Computed properties of NaLi3Cu2PAs (Pm)

NaLi3Cu2PAs was derived from Na4Cu2PAs (Amm2; itself made from Na2CuAs by substitution) by replacing 75% of the Na by Li in an ordered pattern.

We optimised the atoms and lattice with plane-wave PBEsol in GPAW, keeping the symmetry. For comparison we relaxed it with the machine-learned potential PET-MAD-S 1.6.

Computing times, on virtual CPUs of a shared server
Method | k-points | One run
PBEsol (GPAW) | 7×7×7 | 3.4 min on 2 CPUs
PET-MAD-S 1.6 | n/a | under 1 s on 1 CPU
One run is the wall time to compute the 8-atom cell from scratch, at fixed geometry with those k-points, plus any analysis of its bands, orbitals and charges, which differs between methods.

The formation energy's elemental references include orthorhombic P.

Property | Method and value
Band gap (eV) | PBEsol gives 0.02
Formation energy (eV/atom) | PBEsol gives −0.434, PET-MAD-S 1.6 gives −0.530
Volume per atom (Å³) | PBEsol gives 16.43, PET-MAD-S 1.6 gives 16.55
Bulk modulus (GPa) | PET-MAD-S 1.6 gives 40

At 0 K, PET-MAD-S 1.6 finds no imaginary vibration in a supercell of 64 atoms. Its PBEsol energy of mixing from Na4Cu2PAs and Li4Cu2PAs in the Amm2 structure is +30 meV/atom.

The crystal is monoclinic (Pm). Its primitive cell in POSCAR format:
NaLi3Cu2PAs
1.0
4.9384 0 0
0 4.0546 3.4261
0 -3.918 3.2539
Li Na P Cu As
3 1 1 2 1
Direct
0 0.0197 0.6749
0.5 0.9802 0.3264
0.5 0.3097 0.9571
0 0.6736 0.0335
0.5 0.7948 0.773
0.2524 0.5085 0.5057
0.7476 0.5085 0.5057
0 0.2051 0.2237